Relaxed structures: IrRh2Sn

In IrRh2Sn, one Ir atom in 8 was replaced by Ru or Ag. All runs used one cell of 32 atoms, in which the atoms and the lattice relaxed.

Ru substituting for Ir in IrRh2Sn (I4/mmm), 1 in 8, relaxed in PBEsol (VASP):
{"group": "I4/mmm", "cell": {"a": 7.92, "c": 15.302}, "sites": [["Ir", "2b", 0, 0, 0.5], ["Ir", "4c", 0, 0.5, 0], ["Ir", "8f", 0.25, 0.25, 0.25], ["Rh", "16n", 0, 0.2493, 0.1247], ["Rh", "16n", 0, 0.2501, 0.3753], ["Ru", "2a", 0, 0, 0], ["Sn", "4d", 0, 0.5, 0.25], ["Sn", "4e", 0, 0, 0.25], ["Sn", "8h", 0.2489, 0.2489, 0]]}

Ag substituting for Ir in IrRh2Sn (I4/mmm), 1 in 8, relaxed in PBEsol (VASP):
{"group": "I4/mmm", "cell": {"a": 7.979, "c": 15.185}, "sites": [["Ag", "2a", 0, 0, 0], ["Ir", "2b", 0, 0, 0.5], ["Ir", "4c", 0, 0.5, 0], ["Ir", "8f", 0.25, 0.25, 0.25], ["Rh", "16n", 0, 0.2486, 0.3743], ["Rh", "16n", 0, 0.2591, 0.1268], ["Sn", "4d", 0, 0.5, 0.25], ["Sn", "4e", 0, 0, 0.246], ["Sn", "8h", 0.2489, 0.2489, 0.5]]}
